Relaxed structures: Sc3HfC2Sb2

In Sc3HfC2Sb2, one Sc atom in 12 (site 2 of 3) was replaced by Ti, Zr or Lu. All runs used one cell of 32 atoms, in which the atoms and the lattice relaxed.

Sc3HfC2Sb2 (P3m1), relaxed in HSE06:
{"group": "P3m1", "cell": {"a": 3.406, "c": 14.08}, "sites": [["C", "1b", "1/3", "2/3", 0.0886], ["C", "1b", "1/3", "2/3", 0.5828], ["Hf", "1c", "2/3", "1/3", 0.171], ["Sb", "1a", 0, 0, 0.3316], ["Sb", "1c", "2/3", "1/3", 0.835], ["Sc", "1a", 0, 0, 0.6679], ["Sc", "1a", 0, 0, 0.9997], ["Sc", "1c", "2/3", "1/3", 0.4993]]}

Ti substituting for Sc (site 2 of 3) in Sc3HfC2Sb2 (P3m1), 1 in 12, relaxed in r2SCAN:
{"group": "P3m1", "cell": {"a": 6.808, "c": 14.016}, "sites": [["C", "1b", "1/3", "2/3", 0.4164], ["C", "1b", "1/3", "2/3", 0.9119], ["C", "3d", 0.3215, 0.1607, 0.4133], ["C", "3d", 0.3337, 0.1668, 0.9115], ["Hf", "1c", "2/3", "1/3", 0.8296], ["Hf", "3d", 0.1668, 0.3336, 0.8294], ["Sb", "1a", 0, 0, 0.668], ["Sb", "1c", "2/3", "1/3", 0.1649], ["Sb", "3d", 0.1623, 0.3246, 0.1685], ["Sb", "3d", 0.5006, 0.0011, 0.6673], ["Sc", "1a", 0, 0, 0.0007], ["Sc", "1c", "2/3", "1/3", 0.498], ["Sc", "3d", 0.0003, 0.5001, 0.002], ["Sc", "3d", 0.003, 0.5015, 0.3293], ["Sc", "3d", 0.1674, 0.3347, 0.5012], ["Ti", "1a", 0, 0, 0.3391]]}

Ti substituting for Sc (site 2 of 3) in Sc3HfC2Sb2 (P3m1), 1 in 12, relaxed in PBEsol:
{"group": "P3m1", "cell": {"a": 6.713, "c": 14.001}, "sites": [["C", "1b", "1/3", "2/3", 0.4164], ["C", "1b", "1/3", "2/3", 0.9127], ["C", "3d", 0.3219, 0.161, 0.4131], ["C", "3d", 0.3335, 0.1668, 0.9123], ["Hf", "1c", "2/3", "1/3", 0.8297], ["Hf", "3d", 0.1668, 0.3336, 0.8296], ["Sb", "1a", 0, 0, 0.6673], ["Sb", "1c", "2/3", "1/3", 0.1653], ["Sb", "3d", 0.1629, 0.3259, 0.1685], ["Sb", "3d", 0.5006, 0.0012, 0.6667], ["Sc", "1a", 0, 0, 0.0003], ["Sc", "1c", "2/3", "1/3", 0.4978], ["Sc", "3d", 0.0002, 0.5001, 0.0014], ["Sc", "3d", 0.0028, 0.5014, 0.3301], ["Sc", "3d", 0.1672, 0.3345, 0.5009], ["Ti", "1a", 0, 0, 0.3392]]}

Ti substituting for Sc (site 2 of 3) in Sc3HfC2Sb2 (P3m1), 1 in 12, relaxed in HSE06:
{"group": "P3m1", "cell": {"a": 6.779, "c": 14.016}, "sites": [["C", "1b", "1/3", "2/3", 0.4162], ["C", "1b", "1/3", "2/3", 0.9128], ["C", "3d", 0.3208, 0.1604, 0.413], ["C", "3d", 0.3337, 0.1668, 0.9124], ["Hf", "1c", "2/3", "1/3", 0.8295], ["Hf", "3d", 0.1668, 0.3337, 0.8293], ["Sb", "1a", 0, 0, 0.6677], ["Sb", "1c", "2/3", "1/3", 0.1651], ["Sb", "3d", 0.1621, 0.3242, 0.1689], ["Sb", "3d", 0.5005, 0.001, 0.6669], ["Sc", "1a", 0, 0, 0.0005], ["Sc", "1c", "2/3", "1/3", 0.4976], ["Sc", "3d", 0.0003, 0.5001, 0.0018], ["Sc", "3d", 0.0033, 0.5017, 0.3294], ["Sc", "3d", 0.1675, 0.3349, 0.5008], ["Ti", "1a", 0, 0, 0.3394]]}

Zr substituting for Sc (site 2 of 3) in Sc3HfC2Sb2 (P3m1), 1 in 12, relaxed in r2SCAN:
{"group": "P3m1", "cell": {"a": 6.84, "c": 14.048}, "sites": [["C", "1b", "1/3", "2/3", 0.4176], ["C", "1b", "1/3", "2/3", 0.9109], ["C", "3d", 0.3292, 0.1646, 0.4161], ["C", "3d", 0.3332, 0.1666, 0.9108], ["Hf", "1c", "2/3", "1/3", 0.8293], ["Hf", "3d", 0.1667, 0.3333, 0.8293], ["Sb", "1a", 0, 0, 0.6684], ["Sb", "1c", "2/3", "1/3", 0.1644], ["Sb", "3d", 0.1673, 0.3346, 0.1656], ["Sb", "3d", 0.5003, 0.0007, 0.6683], ["Sc", "1a", 0, 0, 0.001], ["Sc", "1c", "2/3", "1/3", 0.5007], ["Sc", "3d", 0.0016, 0.5008, 0.3308], ["Sc", "3d", 0.168, 0.336, 0.5024], ["Sc", "3d", 0.5001, 0.0001, 0.0009], ["Zr", "1a", 0, 0, 0.3316]]}

Zr substituting for Sc (site 2 of 3) in Sc3HfC2Sb2 (P3m1), 1 in 12, relaxed in PBEsol:
{"group": "P3m1", "cell": {"a": 6.742, "c": 14.042}, "sites": [["C", "1b", "1/3", "2/3", 0.4174], ["C", "1b", "1/3", "2/3", 0.9117], ["C", "3d", 0.3299, 0.1649, 0.4161], ["C", "3d", 0.3332, 0.1666, 0.9116], ["Hf", "1c", "2/3", "1/3", 0.8294], ["Hf", "3d", 0.1667, 0.3334, 0.8294], ["Sb", "1a", 0, 0, 0.6677], ["Sb", "1c", "2/3", "1/3", 0.1646], ["Sb", "3d", 0.1673, 0.3346, 0.1656], ["Sb", "3d", 0.5003, 0.0005, 0.6677], ["Sc", "1a", 0, 0, 0.0003], ["Sc", "1c", "2/3", "1/3", 0.5005], ["Sc", "3d", 0.0014, 0.5007, 0.3316], ["Sc", "3d", 0.1678, 0.3357, 0.5021], ["Sc", "3d", 0.5001, 0.0001, 0.0001], ["Zr", "1a", 0, 0, 0.332]]}

Zr substituting for Sc (site 2 of 3) in Sc3HfC2Sb2 (P3m1), 1 in 12, relaxed in HSE06:
{"group": "P3m1", "cell": {"a": 6.812, "c": 14.05}, "sites": [["C", "1b", "1/3", "2/3", 0.4174], ["C", "1b", "1/3", "2/3", 0.9118], ["C", "3d", 0.3294, 0.1647, 0.4159], ["C", "3d", 0.3332, 0.1666, 0.9117], ["Hf", "1c", "2/3", "1/3", 0.8292], ["Hf", "3d", 0.1667, 0.3334, 0.8292], ["Sb", "1a", 0, 0, 0.6681], ["Sb", "1c", "2/3", "1/3", 0.1644], ["Sb", "3d", 0.1671, 0.3342, 0.166], ["Sb", "3d", 0.5002, 0.0004, 0.668], ["Sc", "1a", 0, 0, 0.0008], ["Sc", "1c", "2/3", "1/3", 0.5003], ["Sc", "3d", 0.0016, 0.5008, 0.3309], ["Sc", "3d", 0.1679, 0.3358, 0.5018], ["Sc", "3d", 0.5, 0, 0.0007], ["Zr", "1a", 0, 0, 0.3315]]}

Lu substituting for Sc (site 2 of 3) in Sc3HfC2Sb2 (P3m1), 1 in 12, relaxed in r2SCAN:
{"group": "P3m1", "cell": {"a": 6.856, "c": 14.101}, "sites": [["C", "1b", "1/3", "2/3", 0.4182], ["C", "1b", "1/3", "2/3", 0.9098], ["C", "3d", 0.3331, 0.1665, 0.9101], ["C", "3d", 0.3363, 0.1682, 0.4187], ["Hf", "1c", "2/3", "1/3", 0.8288], ["Hf", "3d", 0.1666, 0.3332, 0.8289], ["Lu", "1a", 0, 0, 0.3279], ["Sb", "1a", 0, 0, 0.6688], ["Sb", "1c", "2/3", "1/3", 0.165], ["Sb", "3d", 0.0001, 0.5, 0.6691], ["Sb", "3d", 0.1701, 0.3401, 0.163], ["Sc", "1a", 0, 0, 0.0007], ["Sc", "1c", "2/3", "1/3", 0.5027], ["Sc", "3d", 0.1671, 0.3342, 0.5023], ["Sc", "3d", 0.5002, 0.0004, 0.9996], ["Sc", "3d", 0.5004, 0.0007, 0.3331]]}

Lu substituting for Sc (site 2 of 3) in Sc3HfC2Sb2 (P3m1), 1 in 12, relaxed in PBEsol:
{"group": "P3m1", "cell": {"a": 6.758, "c": 14.093}, "sites": [["C", "1b", "1/3", "2/3", 0.4179], ["C", "1b", "1/3", "2/3", 0.9107], ["C", "3d", 0.3331, 0.1666, 0.9109], ["C", "3d", 0.3365, 0.1682, 0.4187], ["Hf", "1c", "2/3", "1/3", 0.829], ["Hf", "3d", 0.1666, 0.3332, 0.8291], ["Lu", "1a", 0, 0, 0.3287], ["Sb", "1a", 0, 0, 0.6682], ["Sb", "1c", "2/3", "1/3", 0.165], ["Sb", "3d", 0.0002, 0.5001, 0.6684], ["Sb", "3d", 0.1695, 0.339, 0.1632], ["Sc", "1a", 0, 0, 0.9997], ["Sc", "1c", "2/3", "1/3", 0.5026], ["Sc", "3d", 0.1671, 0.3342, 0.5021], ["Sc", "3d", 0.5002, 0.0003, 0.9989], ["Sc", "3d", 0.5003, 0.0007, 0.3336]]}

Lu substituting for Sc (site 2 of 3) in Sc3HfC2Sb2 (P3m1), 1 in 12, relaxed in HSE06:
{"group": "P3m1", "cell": {"a": 6.832, "c": 14.114}, "sites": [["C", "1b", "1/3", "2/3", 0.4182], ["C", "1b", "1/3", "2/3", 0.9105], ["C", "3d", 0.333, 0.1665, 0.9108], ["C", "3d", 0.3372, 0.1686, 0.419], ["Hf", "1c", "2/3", "1/3", 0.8286], ["Hf", "3d", 0.1666, 0.3332, 0.8288], ["Lu", "1a", 0, 0, 0.3274], ["Sb", "1a", 0, 0, 0.6687], ["Sb", "1c", "2/3", "1/3", 0.1651], ["Sb", "3d", 0.0002, 0.5001, 0.669], ["Sb", "3d", 0.1706, 0.3412, 0.1628], ["Sc", "1a", 0, 0, 0.0004], ["Sc", "1c", "2/3", "1/3", 0.5026], ["Sc", "3d", 0.167, 0.334, 0.5018], ["Sc", "3d", 0.5002, 0.0005, 0.9991], ["Sc", "3d", 0.5005, 0.001, 0.3335]]}
